Relaxed structures: GeC

In GeC, every Ge atom was replaced by Si or Sn. Each began in the structure of GeC, and the atoms and the lattice relaxed within its symmetry.

SiC (Imm2), unstable to distortion according to a learned potential, relaxed in rev-vdW-DF2 (VASP):
{"group": "Imm2", "cell": {"a": 2.704, "b": 3.037, "c": 18.683}, "sites": [["C", "2a", 0, 0, 0.4606], ["C", "2b", 0, 0.5, 0.0054], ["C", "2b", 0, 0.5, 0.6315], ["Si", "2a", 0, 0, 0.0682], ["Si", "2a", 0, 0, 0.6916], ["Si", "2b", 0, 0.5, 0.3927]]}

SnC (Imm2), unstable to distortion according to a learned potential, relaxed in rev-vdW-DF2 (VASP):
{"group": "Imm2", "cell": {"a": 2.867, "b": 3.502, "c": 21.354}, "sites": [["C", "2a", 0, 0, 0.461], ["C", "2b", 0, 0.5, 0.6392], ["C", "2b", 0, 0.5, 0.995], ["Sn", "2a", 0, 0, 0.0636], ["Sn", "2a", 0, 0, 0.7048], ["Sn", "2b", 0, 0.5, 0.3865]]}

SiC (Imm2), held on the lattice of GeC, relaxed in rev-vdW-DF2 (VASP):
{"group": "Imm2", "cell": {"a": 2.715, "b": 3.17, "c": 19.805}, "sites": [["C", "2a", 0, 0, 0.4646], ["C", "2b", 0, 0.5, 0.0088], ["C", "2b", 0, 0.5, 0.6259], ["Si", "2a", 0, 0, 0.0655], ["Si", "2a", 0, 0, 0.6804], ["Si", "2b", 0, 0.5, 0.4049]]}
